TiTaCo2Si2 (P21/m)

TiTaCo2Si2 was modelled from TiVCo2Si2 (P21/m; itself made from TiCoSi by substitution) by replacing V by Ta.

Structure relaxed by PBE in the program VASP. Also run on that structure: r2SCAN (VASP). Relaxed separately: the machine-learned potential PET-OMat-S.

Computing times, on virtual CPUs of a shared server
Method | k-points | One run
PBE (VASP) | 5×9×5 | 2.6 min on 4 CPUs
r2SCAN (VASP) | 5×9×5 | 4.2 min on 12 CPUs
PET-OMat-S | n/a | under 1 s on 1 CPU
One run is the wall time to compute the 12-atom cell from scratch, at fixed geometry with those k-points, plus any analysis of its bands, orbitals and charges, which differs between methods.

The density of states is a broadened average over interpolated bands, and can be 20% or more from the value at the Fermi level itself. The properties listed below are for a state with no moment on Co.

The crystal is monoclinic, P21/m (No. 11), with a = 6.178 Å, b = 3.672 Å, c = 6.967 Å, β = 90.0°. Its sites are Si 2e (0.731, 1/4, 0.114), 2e (0.222, 1/4, 0.381); Ti 2e (0.018, 3/4, 0.186); Ta 2e (0.481, 1/4, 0.682); Co 2e (0.358, 1/4, 0.063), 2e (0.144, 3/4, 0.565).

At 0 K, PET-OMat-S finds no imaginary vibration in a supercell of 24 atoms.

Formation energy (eV/atom): PBE gives −0.767, PET-OMat-S gives −0.764
Volume per atom (Å³): PBE gives 13.17, PET-OMat-S gives 13.17
Bulk modulus (GPa): PET-OMat-S gives 197
Density of states within 0.4 eV of E_F (states/eV per atom): PBE gives 0.66, r2SCAN gives 0.60

It has no band gap in PBE, and the states at the Fermi level are mainly Co d and Ti d.